Relaxed structures: Pr2Co3CuB4

In Pr2Co3CuB4, every Co atom was replaced by Fe or Ni. Each began in the structure of Pr2Co3CuB4, and the atoms and the lattice relaxed within its symmetry.

Pr2Co3CuB4 (C222), spin-polarized, relaxed in PBEsol (VASP):
{"group": "C222", "cell": {"a": 4.943, "b": 9.927, "c": 4.949}, "sites": [["B", "8l", 0.2405, 0.0992, 0.261], ["Co", "2a", 0, 0, 0], ["Co", "2c", 0, 0.5, 0.5], ["Co", "2d", 0, 0, 0.5], ["Cu", "2b", 0, 0.5, 0], ["Pr", "4k", 0.25, 0.25, 0.7511]]}
